Relaxed structures: Fe2TiO5

A uniaxial stress strained Fe2TiO5 along [100]. Positive strain is tensile. The atoms and the rest of the lattice relaxed, so that the only stress is the imposed one.

Fe2TiO5 (Cmc21), spin-polarized, relaxed in PBE (VASP):
{"group": "Cmc2_1", "cell": {"a": 3.738, "b": 10.006, "c": 9.992}, "sites": [["Fe", "4a", 0, 0.1364, 0.4369], ["Fe", "4a", 0, 0.1364, 0.0631], ["O", "4a", 0, 0.0474, 0.6189], ["O", "4a", 0, 0.0474, 0.8812], ["O", "4a", 0, 0.2515, 0.25], ["O", "4a", 0, 0.3049, 0.5787], ["O", "4a", 0, 0.305, 0.9212], ["Ti", "4a", 0, 0.1835, 0.75]]}

Fe2TiO5 (Cmc21), -3% uniaxial strain along [100], spin-polarized, relaxed in PBE (VASP):
{"group": "Cmc2_1", "cell": {"a": 3.626, "b": 10.141, "c": 10.13}, "sites": [["Fe", "4a", 0, 0.1336, 0.4397], ["Fe", "4a", 0, 0.1338, 0.0607], ["O", "4a", 0, 0.0468, 0.6188], ["O", "4a", 0, 0.047, 0.8815], ["O", "4a", 0, 0.253, 0.2498], ["O", "4a", 0, 0.3027, 0.579], ["O", "4a", 0, 0.3032, 0.9205], ["Ti", "4a", 0, 0.1799, 0.7501]]}

Fe2TiO5 (Cmc21), -1.5% uniaxial strain along [100], spin-polarized, relaxed in PBE (VASP):
{"group": "Cmc2_1", "cell": {"a": 3.682, "b": 10.072, "c": 10.057}, "sites": [["Fe", "4a", 0, 0.135, 0.4381], ["Fe", "4a", 0, 0.135, 0.062], ["O", "4a", 0, 0.0472, 0.6188], ["O", "4a", 0, 0.0473, 0.8813], ["O", "4a", 0, 0.252, 0.2499], ["O", "4a", 0, 0.304, 0.5789], ["O", "4a", 0, 0.3042, 0.9209], ["Ti", "4a", 0, 0.1818, 0.7501]]}

Fe2TiO5 (Cmc21), +1.5% uniaxial strain along [100], spin-polarized, relaxed in PBE (VASP):
{"group": "Cmc2_1", "cell": {"a": 3.794, "b": 9.945, "c": 9.934}, "sites": [["Fe", "4a", 0, 0.1377, 0.0639], ["Fe", "4a", 0, 0.1377, 0.4361], ["O", "4a", 0, 0.0474, 0.6189], ["O", "4a", 0, 0.0475, 0.8811], ["O", "4a", 0, 0.2512, 0.25], ["O", "4a", 0, 0.3057, 0.5786], ["O", "4a", 0, 0.3057, 0.9214], ["Ti", "4a", 0, 0.1851, 0.75]]}

Fe2TiO5 (Cmc21), +3% uniaxial strain along [100], spin-polarized, relaxed in PBE (VASP):
{"group": "Cmcm", "cell": {"a": 3.85, "b": 9.887, "c": 9.88}, "sites": [["Fe", "8f", 0, 0.139, 0.0646], ["O", "4c", 0, 0.2512, 0.25], ["O", "8f", 0, 0.0474, 0.619], ["O", "8f", 0, 0.3062, 0.5785], ["Ti", "4c", 0, 0.1865, 0.75]]}

Fe2TiO5 (Cmc21), +3% uniaxial strain along [100], other dimensions held, spin-polarized, relaxed in PBE (VASP):
{"group": "Cmc2_1", "cell": {"a": 3.85, "b": 10.006, "c": 9.992}, "sites": [["Fe", "4a", 0, 0.1387, 0.436], ["Fe", "4a", 0, 0.1387, 0.0641], ["O", "4a", 0, 0.0468, 0.6186], ["O", "4a", 0, 0.0468, 0.8814], ["O", "4a", 0, 0.2527, 0.25], ["O", "4a", 0, 0.3039, 0.5793], ["O", "4a", 0, 0.304, 0.9207], ["Ti", "4a", 0, 0.1841, 0.75]]}
